Relaxed structures: AlBAs2

The amount of Si in AlBAs2 was varied, by putting it in place of one B atom in cells of 64, 32 and 16 atoms. In each cell the atoms and the lattice relaxed.

Si substituting for B in AlBAs2 (P-4m2), 6.25% Si, relaxed in PBE (GPAW):
{"group": "I-4m2", "cell": {"a": 14.854, "c": 10.919}, "sites": [["Al", "8h", 0.1249, 0.3751, 0.75], ["Al", "8h", 0.125, 0.375, 0.25], ["Al", "16j", 0.126, 0.1283, 0.7469], ["As", "8i", 0, 0.1245, 0.6054], ["As", "8i", 0, 0.1397, 0.116], ["As", "8i", 0, 0.3749, 0.6062], ["As", "8i", 0, 0.3778, 0.1058], ["As", "16j", 0.1245, 0.2505, 0.8945], ["As", "16j", 0.1259, 0.2508, 0.3954], ["B", "2b", 0, 0, 0.5], ["B", "4f", 0, 0.5, 0.5004], ["B", "8g", 0.2493, 0.2493, 0], ["B", "8i", 0, 0.2501, 0.5004], ["B", "8i", 0, 0.2562, 0.9993], ["Si", "2a", 0, 0, 0]]}

Si substituting for B in AlBAs2 (P-4m2), 12.5% Si, relaxed in PBE (GPAW):
{"group": "I-42m", "cell": {"a": 10.578, "c": 10.893}, "sites": [["Al", "16j", 0.0021, 0.2535, 0.7486], ["As", "8i", 0.1214, 0.1214, 0.6064], ["As", "8i", 0.1403, 0.1403, 0.1144], ["As", "16j", 0.1238, 0.3747, 0.3956], ["B", "2b", 0, 0, 0.5], ["B", "4c", 0, 0.5, 0], ["B", "8i", 0.2428, 0.2428, 0.5], ["Si", "2a", 0, 0, 0]]}

Si substituting for B in AlBAs2 (P-4m2), 25% Si, relaxed in PBE (GPAW):
{"group": "I-4m2", "cell": {"a": 7.584, "c": 10.899}, "sites": [["Al", "8h", 0.246, 0.254, 0.25], ["As", "8i", 0, 0.2494, 0.395], ["As", "8i", 0, 0.2719, 0.8861], ["B", "2b", 0, 0, 0.5], ["B", "4f", 0, 0.5, 0.0013], ["Si", "2a", 0, 0, 0]]}
